Relaxed structures: WMoNi2

In WMoNi2, one W atom in 8 was replaced by V, Fe or Zr. All runs used one cell of 32 atoms, in which the atoms and the lattice relaxed.

WMoNi2 (P4/mmm), relaxed in r2SCAN+rVV10:
{"group": "P4/mmm", "cell": {"a": 3.716, "c": 3.731}, "sites": [["Mo", "1c", 0.5, 0.5, 0], ["Ni", "2e", 0, 0.5, 0.5], ["W", "1a", 0, 0, 0]]}

V substituting for W in WMoNi2 (P4/mmm), 1 in 8, relaxed in r2SCAN:
{"group": "I4/mmm", "cell": {"a": 10.498, "c": 7.493}, "sites": [["Mo", "8i", 0, 0.247, 0], ["Mo", "8j", 0, 0.2499, 0.5], ["Ni", "16k", 0.1251, 0.3749, 0.25], ["Ni", "16m", 0.1244, 0.1244, 0.2492], ["V", "2a", 0, 0, 0], ["W", "2b", 0, 0, 0.5], ["W", "4c", 0, 0.5, 0], ["W", "8h", 0.25, 0.25, 0]]}

V substituting for W in WMoNi2 (P4/mmm), 1 in 8, relaxed in PBEsol:
{"group": "I4/mmm", "cell": {"a": 10.453, "c": 7.468}, "sites": [["Mo", "8i", 0, 0.2469, 0], ["Mo", "8j", 0, 0.2499, 0.5], ["Ni", "16k", 0.1251, 0.3749, 0.25], ["Ni", "16m", 0.1244, 0.1244, 0.2491], ["V", "2a", 0, 0, 0], ["W", "2b", 0, 0, 0.5], ["W", "4c", 0, 0.5, 0], ["W", "8h", 0.25, 0.25, 0]]}

V substituting for W in WMoNi2 (P4/mmm), 1 in 8, relaxed in r2SCAN+rVV10:
{"group": "I4/mmm", "cell": {"a": 10.472, "c": 7.467}, "sites": [["Mo", "8i", 0, 0.247, 0], ["Mo", "8j", 0, 0.2499, 0.5], ["Ni", "16k", 0.1251, 0.3749, 0.25], ["Ni", "16m", 0.1244, 0.1244, 0.2492], ["V", "2a", 0, 0, 0], ["W", "2b", 0, 0, 0.5], ["W", "4c", 0, 0.5, 0], ["W", "8h", 0.25, 0.25, 0.5]]}

Fe substituting for W in WMoNi2 (P4/mmm), 1 in 8, spin-polarized, relaxed in r2SCAN:
{"group": "I4/mmm", "cell": {"a": 10.482, "c": 7.511}, "sites": [["Fe", "2a", 0, 0, 0], ["Mo", "8i", 0, 0.248, 0], ["Mo", "8j", 0, 0.2497, 0.5], ["Ni", "16k", 0.1253, 0.3747, 0.25], ["Ni", "16m", 0.1244, 0.1244, 0.2479], ["W", "2b", 0, 0, 0.5], ["W", "4c", 0, 0.5, 0], ["W", "8h", 0.249, 0.249, 0.5]]}

Fe substituting for W in WMoNi2 (P4/mmm), 1 in 8, spin-polarized, relaxed in PBEsol:
{"group": "I4/mmm", "cell": {"a": 10.423, "c": 7.486}, "sites": [["Fe", "2a", 0, 0, 0], ["Mo", "8i", 0, 0.2458, 0], ["Mo", "8j", 0, 0.25, 0.5], ["Ni", "16k", 0.1252, 0.3748, 0.25], ["Ni", "16m", 0.1239, 0.1239, 0.248], ["W", "2b", 0, 0, 0.5], ["W", "4c", 0, 0.5, 0], ["W", "8h", 0.2488, 0.2488, 0.5]]}

Fe substituting for W in WMoNi2 (P4/mmm), 1 in 8, spin-polarized, relaxed in r2SCAN+rVV10:
{"group": "I4/mmm", "cell": {"a": 10.457, "c": 7.482}, "sites": [["Fe", "2a", 0, 0, 0], ["Mo", "8i", 0, 0.2479, 0], ["Mo", "8j", 0, 0.2497, 0.5], ["Ni", "16k", 0.1253, 0.3747, 0.25], ["Ni", "16m", 0.1243, 0.1243, 0.2478], ["W", "2b", 0, 0, 0.5], ["W", "4c", 0, 0.5, 0], ["W", "8h", 0.2489, 0.2489, 0.5]]}

Zr substituting for W in WMoNi2 (P4/mmm), 1 in 8, relaxed in r2SCAN:
{"group": "I4/mmm", "cell": {"a": 10.593, "c": 7.494}, "sites": [["Mo", "8i", 0, 0.2563, 0], ["Mo", "8j", 0, 0.2498, 0.5], ["Ni", "16k", 0.1246, 0.3754, 0.25], ["Ni", "16m", 0.1288, 0.1288, 0.2546], ["W", "2b", 0, 0, 0.5], ["W", "4c", 0, 0.5, 0], ["W", "8h", 0.2478, 0.2478, 0], ["Zr", "2a", 0, 0, 0]]}

Zr substituting for W in WMoNi2 (P4/mmm), 1 in 8, relaxed in PBEsol:
{"group": "I4/mmm", "cell": {"a": 10.554, "c": 7.455}, "sites": [["Mo", "8i", 0, 0.2559, 0], ["Mo", "8j", 0, 0.2498, 0.5], ["Ni", "16k", 0.1246, 0.3754, 0.25], ["Ni", "16m", 0.1286, 0.1286, 0.2547], ["W", "2b", 0, 0, 0.5], ["W", "4c", 0, 0.5, 0], ["W", "8h", 0.2478, 0.2478, 0], ["Zr", "2a", 0, 0, 0]]}

Zr substituting for W in WMoNi2 (P4/mmm), 1 in 8, relaxed in r2SCAN+rVV10:
{"group": "I4/mmm", "cell": {"a": 10.567, "c": 7.468}, "sites": [["Mo", "8i", 0, 0.2561, 0], ["Mo", "8j", 0, 0.2498, 0.5], ["Ni", "16k", 0.1246, 0.3754, 0.25], ["Ni", "16m", 0.1287, 0.1287, 0.2545], ["W", "2b", 0, 0, 0.5], ["W", "4c", 0, 0.5, 0], ["W", "8h", 0.2479, 0.2479, 0], ["Zr", "2a", 0, 0, 0]]}
